Computed properties of Hf2CoPd3Si4 (P-4m2)

This crystal was modelled from Hf2CoNi3Si4 (P-4m2; itself made from HfNi2Si2 by substitution) by replacing Ni by Pd.

We optimised the atoms and lattice with plane-wave PBE in Quantum ESPRESSO, keeping the symmetry. For comparison we relaxed it with the machine-learned potential PET-OMat-S and PBEsol (VASP).

Computing times, on virtual CPUs of a shared server
Method | k-points | One run
PBE (Quantum ESPRESSO) | 8×8×3 | 1.8 min on 8 CPUs
PBEsol (VASP) | 8×8×3 | not given
r2SCAN (VASP) | 8×8×3 | not given
PET-OMat-S | n/a | under 1 s on 1 CPU
One run is the wall time to compute the 10-atom cell from scratch, at fixed geometry with those k-points, plus any analysis of its bands, orbitals and charges, which differs between methods.

The density of states is a broadened average over interpolated bands, and can be 20% or more from the value at the Fermi level itself. The properties listed below are for a state without spin. A further run found that under PBE a magnetic state lies lower, so the missing moment comes from the set-up and isn't that functional's prediction.

{"space_group": "P-4m2 (No. 115)", "abc_angstrom": [3.867, 3.867, 10.195], "angles": [90, 90, 90], "sites": [["Si", "2g", 0.5, 0, 0.1443], ["Si", "2g", 0.5, 0, 0.367], ["Co", "1c", 0.5, 0.5, 0.5], ["Pd", "1b", 0.5, 0.5, 0], ["Pd", "1a", 0, 0, 0], ["Pd", "1d", 0, 0, 0.5], ["Hf", "2g", 0, 0.5, 0.2599]]}

Formation energy (eV/atom): PBE gives −0.667, PET-OMat-S gives −0.693, PBEsol gives −0.758
Volume per atom (Å³): PBE gives 15.24, PET-OMat-S gives 15.20, PBEsol gives 14.75
Bulk modulus (GPa): PET-OMat-S gives 166
Density of states at E_F (states/eV per atom): PBE gives 0.59, PBEsol gives 0.56

It has no band gap in PBE, and the states at the Fermi level are mainly Co d, Hf d and Pd d.

At 0 K, PET-OMat-S finds no imaginary vibration in a supercell of 40 atoms.